Cubic BaTaSbO6 from first principles

BaTaSbO6 was built from CaTaNbO6 (F-43m; itself made from CaTa2O6 by substitution) by replacing Nb by Sb, then replacing Ca by Sr, then replacing Sr by Ba.

The geometry is from PBEsol (VASP, 520 eV cutoff) under symmetry constraints. Single-point runs followed with G0W0@PBE (VASP). Values from the machine-learned potential MACE-MPA-0+D3(BJ) follow a separate relaxation.

Computing times, on virtual CPUs of a shared server
Method | k-points | One run
PBEsol (VASP) | 6×6×6 | not given
LAK (VASP) | 6×6×6 | not given
HSE06@PBE (GPAW) | 3×3×3 | 98 s on 2 CPUs
G0W0@PBE (VASP) | 3×3×3 | not given
MACE-MPA-0+D3(BJ) | n/a | under 1 s on 1 CPU
One run is the wall time to compute the 9-atom cell from scratch, at fixed geometry with those k-points, plus any analysis of its bands, orbitals and charges, which differs between methods.

The G0W0@PBE k-mesh misses a band edge, which was reached by a step of 0.63 eV along the PBEsol bands.

Property | Method and value
Band gap (eV) | PBEsol gives 2.56, G0W0@PBE gives 4.41
Formation energy (eV/atom) | PBEsol gives −2.452, MACE-MPA-0+D3(BJ) gives −2.543
Volume per atom (Å³) | PBEsol gives 13.93, MACE-MPA-0+D3(BJ) gives 14.25
Mean static permittivity | PBEsol gives 20.2
Bulk modulus (GPa) | PBEsol gives 194, MACE-MPA-0+D3(BJ) gives 174

In PBEsol the gap is nearly direct; the valence edge is mainly O p; the conduction edge is mainly Sb s and Ta d.

At 0 K, PBEsol finds no imaginary vibration at the zone centre.

The crystal is cubic (F-43m). Its primitive cell in POSCAR format:
BaTaSbO6
1.0
0 3.9723 3.9723
3.9723 0 3.9723
3.9723 3.9723 0
O Ba Sb Ta
6 1 1 1
Direct
0.5006 0.9994 0.5006
0.9994 0.5006 0.5006
0.9994 0.5006 0.9994
0.9994 0.9994 0.5006
0.5006 0.9994 0.9994
0.5006 0.5006 0.9994
0.5 0.5 0.5
0.25 0.25 0.25
0.75 0.75 0.75